Computed properties of BaSrCaSnO (Pmmm)

This crystal was built from Ba3SnO (Pm-3m) by replacing 66.7% of the Ba by Sr in an ordered pattern, then making a 1 + 1 superlattice of Sr and Ca (100) planes.

How was it computed?
We optimised the atoms and lattice with plane-wave r2SCAN in VASP, keeping the symmetry. For comparison we relaxed it with PBEsol (VASP), the machine-learned potential MACE-MPA-0+D3(BJ) and SG4 (VASP).

Computing times, on virtual CPUs of a shared AMD EPYC server
Method | k-points | One run
r2SCAN (VASP) | 5×5×5 | not given
r2SCAN (GPAW) | 5×5×5 | 3.1 min on 6 CPUs
PBEsol (VASP) | 5×5×5 | not given
SG4 (VASP) | 5×5×5 | not given
mBJ (VASP) | 5×5×5 | not given
MACE-MPA-0+D3(BJ) | n/a | under 1 s on 1 CPU
One run is the wall time to compute the 5-atom cell from scratch, at fixed geometry with those k-points, plus any analysis of its bands, orbitals and charges, which differs between methods.

SG4 is a GGA for solids, built on the semiclassical atom's expansion to fourth order.

Where are the atoms?
The crystal is orthorhombic (Pmmm). Its primitive cell in POSCAR format:
BaSrCaSnO
1.0
-5.2371 0 0
0 0 -4.9854
0 -5.3142 0
O Sn Ca Sr Ba
1 1 1 1 1
Direct
0.5 0.5 0.5
0 0 0
0.5 0 0.5
0 0.5 0.5
0.5 0.5 0

What is known of its stability?
At 0 K, MACE-MPA-0+D3(BJ) finds it unstable, with imaginary vibration in a supercell of 40 atoms (down to 30i cm⁻¹).

What does the calculation predict?
Property | r2SCAN | PBEsol | MACE-MPA-0+D3(BJ) | SG4
Formation energy (eV/atom) | −1.649 | −1.542 | −1.603 | n/a
Volume per atom (Å³) | 27.75 | 26.79 | 27.16 | 26.90
Bulk modulus (GPa) | n/a | n/a | 48 | n/a

It has no band gap in r2SCAN.